Relaxed structures: H4FeO2Cl2

A uniaxial stress strained H4FeO2Cl2 along [001]. Positive strain is tensile. The atoms and the rest of the lattice relaxed, so that the only stress is the imposed one.

H4FeO2Cl2 (C2/m), spin-polarized, relaxed in r2SCAN (VASP) (doubtful):
{"group": "C2/m", "cell": {"a": 7.189, "b": 8.636, "c": 3.584, "beta": 97.38}, "sites": [["Cl", "4i", 0.2421, 0, 0.5663], ["Fe", "2a", 0, 0, 0], ["H", "8j", 0.0857, 0.3065, 0.1605], ["O", "4g", 0, 0.2398, 0]]}

H4FeO2Cl2 (C2/m), spin-polarized, relaxed in PBEsol (VASP):
{"group": "C2/m", "cell": {"a": 7.454, "b": 8.336, "c": 3.456, "beta": 99.54}, "sites": [["Cl", "4i", 0.2388, 0, 0.578], ["Fe", "2a", 0, 0, 0], ["H", "8j", 0.0913, 0.313, 0.16], ["O", "4g", 0, 0.2428, 0]]}

H4FeO2Cl2 (C2/m), spin-polarized, relaxed in vdW-DF-cx (SIESTA):
{"group": "C2/m", "cell": {"a": 7.159, "b": 8.42, "c": 3.444, "beta": 96.88}, "sites": [["Cl", "4i", 0.249, 0.5, 0.4451], ["Fe", "2a", 0, 0, 0], ["H", "8j", 0.089, 0.3117, 0.1668], ["O", "4g", 0, 0.2406, 0]]}

H4FeO2Cl2 (C2/m), -1.5% uniaxial strain along [001], spin-polarized, relaxed in PBEsol (VASP):
{"group": "C2/m", "cell": {"a": 7.502, "b": 8.348, "c": 3.403, "beta": 99.29}, "sites": [["Cl", "4i", 0.2392, 0, 0.5784], ["Fe", "2a", 0, 0, 0], ["H", "8j", 0.0913, 0.3129, 0.1594], ["O", "4g", 0, 0.2428, 0]]}

H4FeO2Cl2 (C2/m), -1.5% uniaxial strain along [001], spin-polarized, relaxed in vdW-DF-cx (SIESTA):
{"group": "C2/m", "cell": {"a": 7.199, "b": 8.444, "c": 3.392, "beta": 96.64}, "sites": [["Cl", "4i", 0.2485, 0.5, 0.445], ["Fe", "2a", 0, 0, 0], ["H", "8j", 0.0892, 0.3113, 0.1665], ["O", "4g", 0, 0.2404, 0]]}

H4FeO2Cl2 (C2/m), +1.5% uniaxial strain along [001], spin-polarized, relaxed in PBEsol (VASP):
{"group": "C2/m", "cell": {"a": 7.425, "b": 8.318, "c": 3.508, "beta": 99.9}, "sites": [["Cl", "4i", 0.2381, 0, 0.5785], ["Fe", "2a", 0, 0, 0], ["H", "8j", 0.0914, 0.3134, 0.16], ["O", "4g", 0, 0.2429, 0]]}

H4FeO2Cl2 (C2/m), +1.5% uniaxial strain along [001], spin-polarized, relaxed in vdW-DF-cx (SIESTA):
{"group": "C2/m", "cell": {"a": 7.138, "b": 8.392, "c": 3.495, "beta": 97.21}, "sites": [["Cl", "4i", 0.2499, 0.5, 0.4444], ["Fe", "2a", 0, 0, 0], ["H", "8j", 0.0887, 0.3123, 0.1671], ["O", "4g", 0, 0.241, 0]]}

H4FeO2Cl2 (C2/m), +3% uniaxial strain along [001], spin-polarized, relaxed in r2SCAN (VASP) (doubtful):
{"group": "C2/m", "cell": {"a": 7.25, "b": 8.364, "c": 3.692, "beta": 99.2}, "sites": [["Cl", "4i", 0.2392, 0, 0.5613], ["Fe", "2a", 0, 0, 0], ["H", "8j", 0.0858, 0.3116, 0.1625], ["O", "4g", 0, 0.243, 0]]}

H4FeO2Cl2 (C2/m), +3% uniaxial strain along [001], spin-polarized, relaxed in PBEsol (VASP):
{"group": "C2/m", "cell": {"a": 7.394, "b": 8.299, "c": 3.56, "beta": 100.26}, "sites": [["Cl", "4i", 0.2374, 0, 0.5789], ["Fe", "2a", 0, 0, 0], ["H", "8j", 0.0915, 0.3136, 0.1602], ["O", "4g", 0, 0.243, 0]]}

H4FeO2Cl2 (C2/m), +3% uniaxial strain along [001], spin-polarized, relaxed in vdW-DF-cx (SIESTA):
{"group": "C2/m", "cell": {"a": 7.087, "b": 8.374, "c": 3.546, "beta": 97.41}, "sites": [["Cl", "4i", 0.2496, 0, 0.5555], ["Fe", "2a", 0, 0, 0], ["H", "8j", 0.0884, 0.3126, 0.1677], ["O", "4g", 0, 0.2412, 0]]}

H4FeO2Cl2 (C2/m), +3% uniaxial strain along [001], other dimensions held, spin-polarized, relaxed in r2SCAN (VASP) (doubtful: the cells may be in different spin or electronic states, so their differences needn't come from the stated change):
{"group": "C2/m", "cell": {"a": 7.193, "b": 8.638, "c": 3.693, "beta": 97.72}, "sites": [["Cl", "4i", 0.2402, 0, 0.5559], ["Fe", "2a", 0, 0, 0], ["H", "8j", 0.084, 0.3054, 0.1611], ["O", "4g", 0, 0.2387, 0]]}

H4FeO2Cl2 (C2/m), +3% uniaxial strain along [001], other dimensions held, spin-polarized, relaxed in PBEsol (VASP):
{"group": "C2/m", "cell": {"a": 7.464, "b": 8.334, "c": 3.559, "beta": 99.82}, "sites": [["Cl", "4i", 0.2355, 0, 0.5788], ["Fe", "2a", 0, 0, 0], ["H", "8j", 0.0907, 0.3132, 0.1582], ["O", "4g", 0, 0.243, 0]]}

H4FeO2Cl2 (C2/m), +3% uniaxial strain along [001], other dimensions held, spin-polarized, relaxed in vdW-DF-cx (SIESTA):
{"group": "C2/m", "cell": {"a": 7.161, "b": 8.421, "c": 3.547, "beta": 97.15}, "sites": [["Cl", "4i", 0.2475, 0, 0.5558], ["Fe", "2a", 0, 0, 0], ["H", "8j", 0.0881, 0.3121, 0.1653], ["O", "4g", 0, 0.2412, 0]]}
